Relaxed structures: PtGe

Films of PtGe with (100) faces were cut to different thicknesses. Each has the bulk's composition, and bare surfaces. The in-plane lattice was held at the bulk's, and all atoms relaxed.

The (100) surface of PtGe (Pnma), 5.8 Å film, relaxed in PBE (Quantum ESPRESSO):
8
Lattice="3.7423 0 0 0 6.1851 0 0 0 18.0912" pbc="T T F"
Ge 2.807 3.61 6.578
Pt 0.936 4.97 7.509
Pt 2.807 1.244 7.614
Ge 0.936 2.546 8.675
Ge 2.807 5.638 9.416
Pt 0.936 4.337 10.477
Pt 2.807 1.877 10.582
Ge 0.936 0.518 11.513

The (100) surface of PtGe (Pnma), 8.7 Å film, relaxed in PBE (Quantum ESPRESSO):
12
Lattice="3.7423 0 0 0 6.1851 0 0 0 21.0066" pbc="T T F"
Ge 2.807 3.728 6.559
Pt 0.936 5.095 7.539
Pt 2.807 1.313 7.634
Ge 0.936 2.643 8.546
Ge 2.807 5.666 9.393
Pt 2.807 1.937 10.537
Pt 0.936 4.248 10.47
Ge 0.936 0.519 11.613
Ge 2.807 3.543 12.461
Pt 0.936 4.872 13.373
Pt 2.807 1.09 13.467
Ge 0.936 2.457 14.448

The (100) surface of PtGe (Pnma), 11.7 Å film, relaxed in PBE (Quantum ESPRESSO):
16
Lattice="3.7423 0 0 0 6.1851 0 0 0 23.9221" pbc="T T F"
Ge 2.807 3.688 6.542
Pt 0.936 5.078 7.524
Pt 2.807 1.292 7.695
Ge 0.936 2.639 8.564
Ge 2.807 5.559 9.341
Pt 0.936 4.179 10.541
Pt 2.807 1.858 10.552
Ge 0.936 0.448 11.505
Ge 2.807 3.541 12.417
Pt 2.807 1.086 13.381
Pt 0.936 4.951 13.37
Ge 0.936 2.466 14.581
Ge 2.807 5.732 15.359
Pt 0.936 4.384 16.227
Pt 2.807 1.985 16.398
Ge 0.936 0.595 17.38
